Orthorhombic SrFe5P3 from first principles

The starting structure is that of SrNi5P3 (Cmcm), with Ni replaced by Fe.

VASP relaxed the atoms and the lattice in PBE, with PBE PAW potentials (P, Fe_pv, Sr_sv), a 520 eV cutoff, Gaussian smearing of 0.1 eV and 8×8×3 k-points along the computed cell's own vectors. The spins are collinear and spin–orbit coupling is left out, so no moment has an orbital part. An atom's moment is the part within a sphere round it, so the atoms' moments needn't add up to the cell's. In a test, such moments on V to Ni lay typically 0.2 to 0.4 μB from measured ordered moments. In a test, a search of spin orders like the one below ended with antiparallel spins for three in four known antiferromagnets, and with parallel ones for seven in eight ferromagnets.

Computing times, on virtual CPUs of a shared Intel Xeon server
Method | k-points | Work | Runs | Total CPU time
PBE (VASP) | 8×8×3 | 1 cell of 18 atoms, relaxed | 4 | 6 h
A total includes any relaxation, mostly from another method's geometry, and further runs for band edges, spin states, other properties or references, whose cells and meshes can differ.

The PBE formation energy is against the pure elements, each relaxed by the same method, and has no fitted corrections. In a test on known compounds, such values lay typically 0.05 eV per atom from measured enthalpies, and over 0.18 in one case of ten. It doesn't show whether the crystal is stable against other compounds.

The crystal is orthorhombic, Cmcm (No. 63), with a = 3.765 Å, b = 12.057 Å, c = 10.865 Å. These and the sites are of the conventional cell, and the computed one has 18 atoms.

Element | Site | Position | Spin moment in PBE (μB)
P | 4c | 0, 0.1008, 3/4 | −0.01
P | 8f | 0, 0.6320, 0.0395 | −0.02
Fe | 8f | 0, 0.4617, 0.1377 | 1.42
Fe | 8f | 0, 0.1883, 0.5593 | 0.11
Fe | 4a | 0, 0, 0 | 2.36
Sr | 4c | 0, 0.1786, 1/4 | −0.02

Net spin moment of the 18-atom cell: PBE gives 10.51 μB
Formation energy: PBE gives −0.567 eV/atom
Volume: PBE gives 13.70 Å³ per atom

In PBE the state given has parallel spins, and no gap or one of under 0.1 eV. Its spins started with sizes of 3 μB on Fe. The crystal was first relaxed from a start with parallel spins, and two other patterns of signs were then tried at that geometry. The first state is the one given. The nearest other had antiparallel spins that cancel, and lay 37 meV per atom of Fe above it. An order that wasn't tried may lie lower. The relaxation kept the symmetry of the atoms and their starting spins. Any distortions of under 0.02 Å were then averaged out.